Relaxed structures: Cu8Sb3As

In Cu8Sb3As, every Cu atom was replaced by Co, Ag or Au. Each began in the structure of Cu8Sb3As, and the atoms and the lattice relaxed within its symmetry.

Au8Sb3As (P4mm), held on the lattice of Cu8Sb3As, relaxed in PBEsol (VASP):
{"group": "P4mm", "cell": {"a": 3.914, "c": 11.999}, "sites": [["As", "1b", 0.5, 0.5, 0.8518], ["Au", "1a", 0, 0, 0.3522], ["Au", "1a", 0, 0, 0.85], ["Au", "1b", 0.5, 0.5, 0.1442], ["Au", "1b", 0.5, 0.5, 0.6584], ["Au", "2c", 0, 0.5, 0.5028], ["Au", "2c", 0, 0.5, 0.9944], ["Sb", "1a", 0, 0, 0.1505], ["Sb", "1a", 0, 0, 0.6528], ["Sb", "1b", 0.5, 0.5, 0.3457]]}
